Relaxed structures: LuTaO4

In LuTaO4, every Lu atom was replaced by Ti, V or Y. Each began in the structure of LuTaO4, and the atoms and the lattice relaxed within its symmetry.

VTaO4 (P-4m2), held on the lattice of LuTaO4, spin-polarized, relaxed in PBE:
{"group": "P-4m2", "cell": {"a": 3.57, "c": 5.397}, "sites": [["O", "2g", 0, 0.5, 0.157], ["O", "2g", 0, 0.5, 0.6819], ["Ta", "1a", 0, 0, 0], ["V", "1c", 0.5, 0.5, 0.5]]}
